Relaxed structures: Co2AuSn

The amount of In in strained Co2AuSn was varied, by putting it in place of one Au atom in cells of 32 and 16 atoms. In each cell the atoms and the lattice normal to the strained plane relaxed.

Co2AuSn (Pmmm), under +1% of biaxial strain in the (100) plane ({110} on the underlying tetragonal axes), spin-polarized, relaxed in HISS (doubtful):
{"group": "Pmmm", "cell": {"a": 3.556, "b": 4.033, "c": 4.456}, "sites": [["Au", "1g", 0, 0.5, 0.5], ["Co", "1d", 0.5, 0, 0.5], ["Co", "1f", 0.5, 0.5, 0], ["Sn", "1a", 0, 0, 0]]}

Co2AuSn (Pmmm), under +1% of biaxial strain in the (100) plane ({110} on the underlying tetragonal axes), spin-polarized, relaxed in HSE06 (doubtful):
{"group": "Pmmm", "cell": {"a": 3.556, "b": 4.033, "c": 4.46}, "sites": [["Au", "1g", 0, 0.5, 0.5], ["Co", "1d", 0.5, 0, 0.5], ["Co", "1f", 0.5, 0.5, 0], ["Sn", "1a", 0, 0, 0]]}

In substituting for Au in Co2AuSn (Pmmm), under +1% of biaxial strain in the (100) plane ({110} on the underlying tetragonal axes), 12.5% In, spin-polarized, relaxed in PBEsol:
{"group": "Fmmm", "cell": {"a": 8.066, "b": 14.223, "c": 15.897}, "sites": [["Au", "4a", 0, 0, 0], ["Au", "8c", 0, 0.25, 0.25], ["Au", "8h", 0, 0.2489, 0.5], ["Au", "8i", 0, 0, 0.2517], ["Co", "16k", 0.25, 0.1265, 0.25], ["Co", "16m", 0, 0.124, 0.3752], ["Co", "16m", 0, 0.1263, 0.125], ["Co", "16o", 0.2496, 0.1239, 0], ["In", "4b", 0, 0, 0.5], ["Sn", "16j", 0.25, 0.25, 0.1245], ["Sn", "16n", 0.2431, 0, 0.1279]]}

In substituting for Au in Co2AuSn (Pmmm), under +1% of biaxial strain in the (100) plane ({110} on the underlying tetragonal axes), 25% In, spin-polarized, relaxed in PBEsol:
{"group": "Immm", "cell": {"a": 7.112, "b": 7.985, "c": 8.066}, "sites": [["Au", "2a", 0, 0, 0], ["Au", "2c", 0, 0, 0.5], ["Au", "2d", 0, 0.5, 0], ["Co", "8m", 0.2449, 0.5, 0.2498], ["Co", "8n", 0.2452, 0.2498, 0.5], ["In", "2b", 0, 0.5, 0.5], ["Sn", "8l", 0, 0.2436, 0.2437]]}

In substituting for Au in Co2AuSn (Pmmm), under +1% of biaxial strain in the (100) plane ({110} on the underlying tetragonal axes), 25% In, spin-polarized, relaxed in HISS (doubtful):
{"group": "Immm", "cell": {"a": 7.112, "b": 8.066, "c": 8.977}, "sites": [["Au", "2b", 0, 0.5, 0.5], ["Au", "2c", 0, 0, 0.5], ["Au", "2d", 0, 0.5, 0], ["Co", "8m", 0.2425, 0, 0.2526], ["Co", "8n", 0.2473, 0.2463, 0.5], ["In", "2a", 0, 0, 0], ["Sn", "8l", 0, 0.2576, 0.2547]]}
